Relaxed structures: Ge3N4

In Ge3N4, every N atom was replaced by P, As or Sb. Each began in the structure of Ge3N4, and the atoms and the lattice relaxed within its symmetry.

Ge3P4 (P63/m), unstable to distortion according to a learned potential, relaxed in PBEsol:
{"group": "P6_3/m", "cell": {"a": 9.871, "c": 3.823}, "sites": [["Ge", "6h", 0.1799, 0.3956, 0.75], ["P", "2d", "1/3", "2/3", 0.75], ["P", "6h", 0.0396, 0.3989, 0.25]]}

Ge3As4 (P63/m), unstable to distortion according to a learned potential, relaxed in PBEsol:
{"group": "P6_3/m", "cell": {"a": 10.272, "c": 4.029}, "sites": [["As", "2d", "1/3", "2/3", 0.75], ["As", "6h", 0.0484, 0.4083, 0.25], ["Ge", "6h", 0.1827, 0.3911, 0.75]]}
